Magnetic moments of Li2Cr2TeO6 (C2/m)

The starting structure is that of Li2Cu2TeO6 (C2/m), with Cu replaced by Cr.

Method
VASP relaxed the atoms and the lattice in PBE+U, with PBE PAW potentials (Li_sv, O, Cr_pv, Te), a 520 eV cutoff, Gaussian smearing of 0.05 eV, U = 3.7 eV on Cr d and 5×5×5 k-points along the computed cell's own vectors. r2SCAN was run once at that geometry, with no U, from the same starting spins. Its potential for Cr has the 3p shell in the core. The spins are collinear and spin–orbit coupling is left out, so no moment has an orbital part. An atom's moment is the part within a sphere round it, so the atoms' moments needn't add up to the cell's. In a test, such moments on V to Ni lay typically 0.2 to 0.4 μB from measured ordered moments. In a test, a search of spin orders like the one below ended with antiparallel spins for three in four known antiferromagnets, and with parallel ones for seven in eight ferromagnets.

Computing times, on virtual CPUs of a shared Intel Xeon server
Method | k-points | Work | Runs | Total CPU time
PBE+U (VASP) | 5×5×5 | 1 cell of 11 atoms, relaxed | 9 | 55 min
r2SCAN (VASP) | 5×5×5 | 1 cell of 11 atoms, fixed geometry | 1 | 8.4 min
A total includes any relaxation, mostly from another method's geometry, and further runs for band edges, spin states, other properties or references, whose cells and meshes can differ.

The PBE+U formation energy is against the pure elements, each relaxed by the same method but with no U on Cr. It includes the fitted corrections of Wang et al. (2021) that the Materials Project uses: −0.687 eV for each O and −1.999 eV for each Cr. In a test on known compounds, such values lay typically 0.05 eV per atom from measured enthalpies, and over 0.18 in one case of ten. It doesn't show whether the crystal is stable against other compounds.

Structure
The crystal is monoclinic (C2/m). Its 11-atom cell in extended XYZ format, in Å:
11
Lattice="2.9056 -4.4823 0.0731 2.9056 4.4823 0.0731 -2.3023 0 4.8627" pbc="T T T"
Li 1.754 -2.859 2.504
Li 1.754 2.859 2.504
O -0.528 0 3.951
O 4.037 0 1.058
O 2.932 1.45 3.81
O 2.932 -1.45 3.81
O 0.577 -1.45 1.199
O 0.577 1.45 1.199
Cr 2.906 1.463 0.073
Cr 2.906 -1.463 0.073
Te 0 0 0

Spin moments in μB, in the same order of atoms:
PBE+U: 0.00 0.00 0.00 0.00 0.04 −0.04 −0.04 0.04 3.71 −3.71 0.00
r2SCAN: 0.00 0.00 0.00 0.00 0.04 −0.04 −0.04 0.04 3.64 −3.64 0.00

Results
Net spin moment of the 11-atom cell: PBE+U gives 0.00 μB, r2SCAN gives 0.00 μB
Formation energy: PBE+U gives −1.932 eV/atom
Volume: PBE+U gives 11.65 Å³ per atom

In PBE+U the state given has antiparallel spins that cancel, and a gap at the computed k-points. Its spins started with sizes of 4 μB on Cr. The crystal was first relaxed from a start with parallel spins, and two other patterns of signs were then tried at that geometry. The lower lay 68 meV per atom of Cr below the first state, so it was relaxed in its turn and is the one given. The first had parallel spins, with a net moment of 8.00 μB for this cell. An order that wasn't tried may lie lower. The relaxation kept the symmetry of the atoms and their starting spins. Any distortions of under 0.02 Å were then averaged out.